Relaxed structures: FeRu4CoAl6

In FeRu4CoAl6, every Ru atom was replaced by Cr, Mn, Cu or Mo. Each began in the structure of FeRu4CoAl6, and the atoms and the lattice relaxed within its symmetry.

FeRu4CoAl6 (Amm2), spin-polarized, not the ground state, relaxed in PBEsol:
{"group": "Amm2", "cell": {"a": 5.889, "b": 4.156, "c": 12.465}, "sites": [["Al", "4c", 0.2533, 0, 0.8362], ["Al", "4c", 0.2546, 0, 0.4987], ["Al", "4c", 0.2553, 0, 0.1653], ["Co", "2b", 0.5, 0, 0.0009], ["Fe", "2a", 0, 0, 0.6664], ["Ru", "2a", 0, 0, 0.0044], ["Ru", "2a", 0, 0, 0.329], ["Ru", "2b", 0.5, 0, 0.3341], ["Ru", "2b", 0.5, 0, 0.6648]]}

FeRu4CoAl6 (Amm2), spin-polarized, not the ground state, relaxed in HSE06 (doubtful):
{"group": "Amm2", "cell": {"a": 5.988, "b": 4.168, "c": 12.531}, "sites": [["Al", "4c", 0.2574, 0, 0.8399], ["Al", "4c", 0.2577, 0, 0.4934], ["Al", "4c", 0.2686, 0, 0.1671], ["Co", "2b", 0.5, 0, 0.0012], ["Fe", "2a", 0, 0, 0.6654], ["Ru", "2a", 0, 0, 0.0098], ["Ru", "2a", 0, 0, 0.3266], ["Ru", "2b", 0.5, 0, 0.3335], ["Ru", "2b", 0.5, 0, 0.6627]]}

Mn4FeCoAl6 (Amm2), spin-polarized, relaxed in HSE06 (doubtful):
{"group": "Amm2", "cell": {"a": 6.031, "b": 4.318, "c": 13.055}, "sites": [["Al", "4c", 0.2568, 0, 0.8426], ["Al", "4c", 0.2629, 0, 0.1594], ["Al", "4c", 0.2687, 0, 0.4993], ["Co", "2b", 0.5, 0, 0.0005], ["Fe", "2a", 0, 0, 0.6656], ["Mn", "2a", 0, 0, 0.0056], ["Mn", "2a", 0, 0, 0.3239], ["Mn", "2b", 0.5, 0, 0.3278], ["Mn", "2b", 0.5, 0, 0.6741]]}

FeCu4CoAl6 (Amm2), relaxed in HSE06:
{"group": "Amm2", "cell": {"a": 5.661, "b": 4.158, "c": 12.696}, "sites": [["Al", "4c", 0.2484, 0, 0.8336], ["Al", "4c", 0.2491, 0, 0.1611], ["Al", "4c", 0.2505, 0, 0.5054], ["Co", "2b", 0.5, 0, 0.9922], ["Cu", "2a", 0, 0, 0.0042], ["Cu", "2a", 0, 0, 0.3226], ["Cu", "2b", 0.5, 0, 0.3434], ["Cu", "2b", 0.5, 0, 0.6658], ["Fe", "2a", 0, 0, 0.6717]]}

FeMo4CoAl6 (Amm2), unstable to distortion according to a learned potential, relaxed in HSE06:
{"group": "Amm2", "cell": {"a": 6.271, "b": 4.214, "c": 12.929}, "sites": [["Al", "4c", 0.2139, 0, 0.1589], ["Al", "4c", 0.2384, 0, 0.8277], ["Al", "4c", 0.2855, 0, 0.5106], ["Co", "2b", 0.5, 0, 0.003], ["Fe", "2a", 0, 0, 0.6625], ["Mo", "2a", 0, 0, 0.3631], ["Mo", "2a", 0, 0, 0.983], ["Mo", "2b", 0.5, 0, 0.309], ["Mo", "2b", 0.5, 0, 0.6849]]}

Cr4FeCoAl6 (Amm2), held on the lattice of FeRu4CoAl6, spin-polarized, relaxed in PBEsol:
{"group": "Amm2", "cell": {"a": 5.889, "b": 4.156, "c": 12.465}, "sites": [["Al", "4c", 0.2511, 0, 0.1642], ["Al", "4c", 0.2516, 0, 0.8356], ["Al", "4c", 0.2554, 0, 0.5004], ["Co", "2b", 0.5, 0, 0.0016], ["Cr", "2a", 0, 0, 0.0021], ["Cr", "2a", 0, 0, 0.3297], ["Cr", "2b", 0.5, 0, 0.3337], ["Cr", "2b", 0.5, 0, 0.6674], ["Fe", "2a", 0, 0, 0.6651]]}
